Computed properties of Ta3WMo (C2/m)

The starting structure is a calculated one from the Alexandria database (agm005739852).

Method
The geometry is from r2SCAN (our DFT code, 500 eV cutoff) under symmetry constraints. Single-point runs followed with the hybrid HSE06 (our DFT code). Values from PBEsol (our DFT code) and the machine-learned potential SevenNet-0 follow a separate relaxation.

Computing times, on virtual CPUs of a shared AMD EPYC server
Method | k-points | One run
r2SCAN (our DFT code) | 8×8×6 | 91 s on 2 CPUs
r2SCAN (VASP) | 8×8×6 | not given
PBEsol (our DFT code) | 8×8×6 | 93 s on 1 CPU
HSE06 (our DFT code) | 8×8×6 | 4.1 min on 12 CPUs
SevenNet-0 | n/a | under 1 s on 1 CPU
One run is the wall time to compute the 10-atom cell from scratch, at fixed geometry with those k-points, plus any analysis of its bands, orbitals and charges, which differs between methods.

HSE06 tends to make a metal's bands too wide and its moments too large, so a GGA is often nearer to measurement. The density of states is a broadened average over interpolated bands, and can be 20% or more from the value at the Fermi level itself.

Structure
data_Ta3WMo
_symmetry_space_group_name_H-M 'C2/m'
_symmetry_Int_Tables_number 12
_cell_length_a 13.301
_cell_length_b 4.566
_cell_length_c 5.651
_cell_angle_alpha 90
_cell_angle_beta 97.88
_cell_angle_gamma 90
loop_
_atom_site_label
_atom_site_fract_x
_atom_site_fract_y
_atom_site_fract_z
Mo1 0.1993 0 0.1514
Ta1 0.0061 0 0.2514
Ta2 0.2016 0 0.65
Ta3 0.3949 0 0.0451
W1 0.4037 0 0.5459

Stability
At 0 K, PBEsol finds no imaginary vibration at the zone centre.

Properties
Property | r2SCAN | HSE06 | PBEsol | SevenNet-0
Formation energy (eV/atom) | −0.137 | n/a | −0.131 | −0.224
Volume per atom (Å³) | 17.00 | n/a | 16.66 | 17.26
Bulk modulus (GPa) | n/a | n/a | 242 | 242
Density of states at E_F (states/eV per atom) | 0.74 | 0.63 | 0.76 | n/a
Shear modulus (GPa) | n/a | n/a | 80 | 43
Debye temperature from elasticity (K) | n/a | n/a | 289 | 215
Highest phonon at Γ (cm⁻¹) | n/a | n/a | 232 | 157

It has no band gap in r2SCAN. It has none in HSE06 either.